Relaxed structures: Mg4GaSn5

Films of Mg4GaSn5 with (110) faces were cut to different thicknesses. Each has the bulk's composition, and bare surfaces. The in-plane lattice was held at the bulk's, and all atoms relaxed.

Mg4GaSn5 (P4/mmm), relaxed in r2SCAN+D3(BJ)-ATM:
{"group": "P4/mmm", "cell": {"a": 3.317, "c": 20.906}, "sites": [["Ga", "1a", 0, 0, 0], ["Mg", "2g", 0, 0, 0.1992], ["Mg", "2g", 0, 0, 0.3996], ["Sn", "1d", 0.5, 0.5, 0.5], ["Sn", "2h", 0.5, 0.5, 0.0989], ["Sn", "2h", 0.5, 0.5, 0.2988]]}

The (110) surface of Mg4GaSn5 (P4/mmm), 4.7 Å film, relaxed in r2SCAN:
20
Lattice="21.0488 0 0 0 4.717 0 0 0 15.3604" pbc="T T F"
Sn 6.263 0 6.302
Sn 14.786 0 6.302
Ga 0 2.359 6.482
Sn 2.089 0 6.556
Sn 10.524 0 6.633
Sn 18.959 0 6.556
Mg 4.354 2.359 6.561
Mg 8.133 2.359 6.593
Mg 12.916 2.359 6.593
Mg 16.694 2.359 6.561
Sn 10.524 2.359 8.727
Mg 4.354 0 8.799
Mg 8.133 0 8.767
Mg 12.916 0 8.767
Mg 16.694 0 8.799
Sn 2.089 2.359 8.805
Sn 18.959 2.359 8.805
Ga 0 0 8.878
Sn 6.263 2.359 9.059
Sn 14.786 2.359 9.059

The (110) surface of Mg4GaSn5 (P4/mmm), 4.7 Å film, relaxed in PBEsol:
20
Lattice="20.7366 0 0 0 4.7214 0 0 0 15.3604" pbc="T T F"
Sn 6.198 0 6.409
Sn 14.539 0 6.409
Ga 0 2.361 6.513
Mg 8.133 2.361 6.545
Mg 12.604 2.361 6.545
Sn 2.013 0 6.552
Sn 10.368 0 6.593
Sn 18.724 0 6.552
Mg 4.198 2.361 6.557
Mg 16.539 2.361 6.557
Ga 0 0 8.848
Mg 4.198 0 8.804
Mg 8.133 0 8.816
Mg 12.604 0 8.816
Mg 16.539 0 8.804
Sn 2.013 2.361 8.809
Sn 10.368 2.361 8.767
Sn 18.724 2.361 8.809
Sn 6.198 2.361 8.951
Sn 14.539 2.361 8.951

The (110) surface of Mg4GaSn5 (P4/mmm), 4.7 Å film, relaxed in r2SCAN+D3(BJ)-ATM:
20
Lattice="20.905 0 0 0 4.6905 0 0 0 15.3604" pbc="T T F"
Sn 6.224 0 6.312
Sn 14.681 0 6.312
Ga 0 2.345 6.49
Sn 2.069 0 6.553
Sn 10.452 0 6.628
Sn 18.836 0 6.553
Mg 4.313 2.345 6.561
Mg 8.094 2.345 6.587
Mg 12.811 2.345 6.587
Mg 16.592 2.345 6.561
Sn 10.452 2.345 8.732
Mg 4.313 0 8.799
Mg 8.094 0 8.774
Mg 12.811 0 8.774
Mg 16.592 0 8.799
Sn 2.069 2.345 8.807
Sn 18.836 2.345 8.807
Ga 0 0 8.871
Sn 6.224 2.345 9.048
Sn 14.681 2.345 9.048

The (110) surface of Mg4GaSn5 (P4/mmm), 7.1 Å film, relaxed in r2SCAN:
30
Lattice="21.0488 0 0 0 4.717 0 0 0 17.7208" pbc="T T F"
Sn 6.324 0 6.445
Sn 10.524 0 6.432
Sn 14.725 0 6.445
Sn 2.011 0 6.542
Sn 19.038 0 6.542
Mg 8.422 2.359 6.514
Mg 12.626 2.359 6.514
Ga 0 2.359 6.576
Mg 4.258 2.359 6.579
Mg 16.791 2.359 6.579
Ga 0 0 8.86
Mg 4.248 0 8.86
Mg 8.439 0 8.86
Mg 12.61 0 8.86
Mg 16.8 0 8.86
Sn 2.098 2.359 8.86
Sn 6.351 2.359 8.86
Sn 10.524 2.359 8.86
Sn 14.698 2.359 8.86
Sn 18.951 2.359 8.86
Ga 0 2.359 11.145
Mg 4.258 2.359 11.142
Mg 16.791 2.359 11.142
Sn 2.011 0 11.179
Sn 19.038 0 11.179
Mg 8.422 2.359 11.206
Mg 12.626 2.359 11.206
Sn 6.324 0 11.276
Sn 10.524 0 11.289
Sn 14.725 0 11.276

The (110) surface of Mg4GaSn5 (P4/mmm), 7.1 Å film, relaxed in PBEsol:
30
Lattice="20.7366 0 0 0 4.7214 0 0 0 17.7208" pbc="T T F"
Sn 10.368 0 6.442
Sn 6.236 0 6.468
Sn 14.5 0 6.468
Mg 8.306 2.361 6.487
Mg 12.431 2.361 6.487
Sn 1.963 0 6.561
Sn 18.774 0 6.561
Ga 0 2.361 6.621
Mg 4.188 2.361 6.557
Mg 16.549 2.361 6.557
Ga 0 0 8.86
Mg 4.181 0 8.86
Mg 8.322 0 8.86
Mg 12.414 0 8.86
Mg 16.555 0 8.86
Sn 2.069 2.361 8.86
Sn 6.261 2.361 8.86
Sn 10.368 2.361 8.86
Sn 14.476 2.361 8.86
Sn 18.667 2.361 8.86
Ga 0 2.361 11.099
Sn 1.963 0 11.16
Sn 18.774 0 11.16
Mg 4.188 2.361 11.164
Mg 8.306 2.361 11.234
Mg 12.431 2.361 11.234
Mg 16.549 2.361 11.164
Sn 6.236 0 11.253
Sn 10.368 0 11.279
Sn 14.5 0 11.253

The (110) surface of Mg4GaSn5 (P4/mmm), 7.1 Å film, relaxed in r2SCAN+D3(BJ)-ATM:
30
Lattice="20.905 0 0 0 4.6905 0 0 0 17.7208" pbc="T T F"
Sn 10.452 0 6.437
Sn 2.003 0 6.535
Sn 6.278 0 6.451
Sn 14.627 0 6.451
Sn 18.902 0 6.535
Mg 8.362 2.345 6.518
Mg 12.543 2.345 6.518
Ga 0 2.345 6.575
Mg 4.221 2.345 6.575
Mg 16.684 2.345 6.575
Ga 0 0 8.86
Mg 4.21 0 8.86
Mg 8.377 0 8.86
Mg 12.528 0 8.86
Mg 16.695 0 8.86
Sn 2.083 2.345 8.86
Sn 6.299 2.345 8.86
Sn 10.452 2.345 8.86
Sn 14.606 2.345 8.86
Sn 18.822 2.345 8.86
Ga 0 2.345 11.146
Mg 4.221 2.345 11.146
Mg 16.684 2.345 11.146
Sn 2.003 0 11.186
Sn 18.902 0 11.186
Mg 8.362 2.345 11.203
Mg 12.543 2.345 11.203
Sn 6.278 0 11.27
Sn 10.452 0 11.284
Sn 14.627 0 11.27

The (110) surface of Mg4GaSn5 (P4/mmm), 9.4 Å film, relaxed in r2SCAN+D3(BJ)-ATM:
40
Lattice="20.905 0 0 0 4.6905 0 0 0 20.0813" pbc="T T F"
Sn 2.084 0 6.537
Sn 18.821 0 6.537
Ga 0 2.345 6.506
Sn 6.225 0 6.584
Sn 10.452 0 6.559
Sn 14.68 0 6.584
Mg 4.112 2.345 6.566
Mg 8.335 2.345 6.551
Mg 12.57 2.345 6.551
Mg 16.793 2.345 6.566
Ga 0 0 8.835
Sn 1.953 2.345 8.809
Sn 6.217 2.345 8.819
Sn 10.452 2.345 8.823
Sn 14.688 2.345 8.819
Sn 18.952 2.345 8.809
Mg 4.077 0 8.896
Mg 8.337 0 8.887
Mg 12.568 0 8.887
Mg 16.828 0 8.896
Ga 0 2.345 11.247
Mg 4.077 2.345 11.185
Mg 8.337 2.345 11.194
Mg 12.568 2.345 11.194
Mg 16.828 2.345 11.185
Sn 1.953 0 11.273
Sn 6.217 0 11.262
Sn 10.452 0 11.258
Sn 14.688 0 11.262
Sn 18.952 0 11.273
Mg 4.112 0 13.516
Mg 8.335 0 13.53
Mg 12.57 0 13.53
Mg 16.793 0 13.516
Sn 2.084 2.345 13.545
Sn 6.225 2.345 13.498
Sn 10.452 2.345 13.522
Sn 14.68 2.345 13.498
Sn 18.821 2.345 13.545
Ga 0 0 13.575
